Relaxed structures: Sm4SbSe3

Biaxial strain was applied to Sm4SbSe3 in the (001) plane. Positive strain is tensile. The atoms and the rest of the lattice relaxed, so that the only stress is the imposed one.

Sm4SbSe3 (I4/mmm), spin-polarized, relaxed in PBEsol:
{"group": "I4/mmm", "cell": {"a": 6.066, "c": 12.102}, "sites": [["Sb", "2a", 0, 0, 0], ["Se", "2b", 0, 0, 0.5], ["Se", "4d", 0, 0.5, 0.25], ["Sm", "4c", 0, 0.5, 0], ["Sm", "4e", 0, 0, 0.2562]]}

Sm4SbSe3 (I4/mmm), spin-polarized, relaxed in r2SCAN:
{"group": "I4/mmm", "cell": {"a": 6.222, "c": 12.411}, "sites": [["Sb", "2a", 0, 0, 0], ["Se", "2b", 0, 0, 0.5], ["Se", "4d", 0, 0.5, 0.25], ["Sm", "4c", 0, 0.5, 0], ["Sm", "4e", 0, 0, 0.2546]]}

Sm4SbSe3 (I4/mmm), -1% biaxial strain in the (001) plane, spin-polarized, relaxed in PBEsol:
{"group": "I4/mmm", "cell": {"a": 6.006, "c": 12.111}, "sites": [["Sb", "2a", 0, 0, 0], ["Se", "2b", 0, 0, 0.5], ["Se", "4d", 0, 0.5, 0.25], ["Sm", "4c", 0, 0.5, 0], ["Sm", "4e", 0, 0, 0.2562]]}

Sm4SbSe3 (I4/mmm), -2% biaxial strain in the (001) plane, spin-polarized, relaxed in PBEsol:
{"group": "I4/mmm", "cell": {"a": 5.945, "c": 12.12}, "sites": [["Sb", "2a", 0, 0, 0], ["Se", "2b", 0, 0, 0.5], ["Se", "4d", 0, 0.5, 0.25], ["Sm", "4c", 0, 0.5, 0], ["Sm", "4e", 0, 0, 0.2563]]}

Sm4SbSe3 (I4/mmm), -2% biaxial strain in the (001) plane, spin-polarized, relaxed in r2SCAN (doubtful: the run may have ended in a false, metastable or unconverged electronic or spin state):
{"group": "I4/mmm", "cell": {"a": 6.096, "c": 12.454}, "sites": [["Sb", "2a", 0, 0, 0], ["Se", "2b", 0, 0, 0.5], ["Se", "4d", 0, 0.5, 0.25], ["Sm", "4c", 0, 0.5, 0], ["Sm", "4e", 0, 0, 0.2545]]}

Sm4SbSe3 (I4/mmm), -3% biaxial strain in the (001) plane, spin-polarized, relaxed in PBEsol:
{"group": "I4/mmm", "cell": {"a": 5.884, "c": 12.127}, "sites": [["Sb", "2a", 0, 0, 0], ["Se", "2b", 0, 0, 0.5], ["Se", "4d", 0, 0.5, 0.25], ["Sm", "4c", 0, 0.5, 0], ["Sm", "4e", 0, 0, 0.2563]]}

Sm4SbSe3 (I4/mmm), -3% biaxial strain in the (001) plane, other dimensions held, spin-polarized, relaxed in PBEsol:
{"group": "I4/mmm", "cell": {"a": 5.884, "c": 12.101}, "sites": [["Sb", "2a", 0, 0, 0], ["Se", "2b", 0, 0, 0.5], ["Se", "4d", 0, 0.5, 0.25], ["Sm", "4c", 0, 0.5, 0], ["Sm", "4e", 0, 0, 0.2564]]}

Sm4SbSe3 (I4/mmm), -3% biaxial strain in the (001) plane, other dimensions held, spin-polarized, relaxed in r2SCAN:
{"group": "I4/mmm", "cell": {"a": 6.034, "c": 12.409}, "sites": [["Sb", "2a", 0, 0, 0], ["Se", "2b", 0, 0, 0.5], ["Se", "4d", 0, 0.5, 0.25], ["Sm", "4c", 0, 0.5, 0], ["Sm", "4e", 0, 0, 0.2546]]}
